Relaxed structures: Mg4CuSe5

In Mg4CuSe5, a fraction x of the Mg atoms was replaced by Ca. Every composition used one cell of 10 atoms with 4 of these sites, and the atoms and the lattice relaxed.

CaMg3CuSe5 (Imm2), unstable to distortion according to a learned potential, relaxed in PBEsol (GPAW):
{"group": "Imm2", "cell": {"a": 3.848, "b": 5.497, "c": 19.409}, "sites": [["Ca", "2a", 0, 0, 0.8032], ["Cu", "2a", 0, 0, 0.0015], ["Mg", "2a", 0, 0, 0.1958], ["Mg", "2a", 0, 0, 0.4021], ["Mg", "2a", 0, 0, 0.596], ["Se", "2b", 0, 0.5, 0.1926], ["Se", "2b", 0, 0.5, 0.4165], ["Se", "2b", 0, 0.5, 0.5942], ["Se", "2b", 0, 0.5, 0.7996], ["Se", "2b", 0, 0.5, 0.9987]]}

Ca2Mg2CuSe5 (Imm2), unstable to distortion according to a learned potential, relaxed in PBEsol (GPAW):
{"group": "Imm2", "cell": {"a": 3.912, "b": 5.611, "c": 19.701}, "sites": [["Ca", "2a", 0, 0, 0.5951], ["Ca", "2a", 0, 0, 0.8069], ["Cu", "2a", 0, 0, 0.9993], ["Mg", "2a", 0, 0, 0.1968], ["Mg", "2a", 0, 0, 0.398], ["Se", "2b", 0, 0.5, 0.2015], ["Se", "2b", 0, 0.5, 0.4185], ["Se", "2b", 0, 0.5, 0.5958], ["Se", "2b", 0, 0.5, 0.7987], ["Se", "2b", 0, 0.5, 0.9894]]}

Ca3MgCuSe5 (Imm2), unstable to distortion according to a learned potential, relaxed in PBEsol (GPAW):
{"group": "Imm2", "cell": {"a": 3.982, "b": 5.706, "c": 19.968}, "sites": [["Ca", "2a", 0, 0, 0.1952], ["Ca", "2a", 0, 0, 0.4005], ["Ca", "2a", 0, 0, 0.6014], ["Cu", "2a", 0, 0, 0.9998], ["Mg", "2a", 0, 0, 0.8049], ["Se", "2b", 0, 0.5, 0.0014], ["Se", "2b", 0, 0.5, 0.2094], ["Se", "2b", 0, 0.5, 0.4069], ["Se", "2b", 0, 0.5, 0.5829], ["Se", "2b", 0, 0.5, 0.7976]]}

Ca4CuSe5 (Immm), unstable to distortion according to a learned potential, relaxed in PBEsol (GPAW):
{"group": "Immm", "cell": {"a": 4.034, "b": 5.786, "c": 20.271}, "sites": [["Ca", "4i", 0, 0, 0.1944], ["Ca", "4i", 0, 0, 0.402], ["Cu", "2a", 0, 0, 0], ["Se", "2d", 0, 0.5, 0], ["Se", "4j", 0, 0.5, 0.2019], ["Se", "4j", 0, 0.5, 0.4152]]}
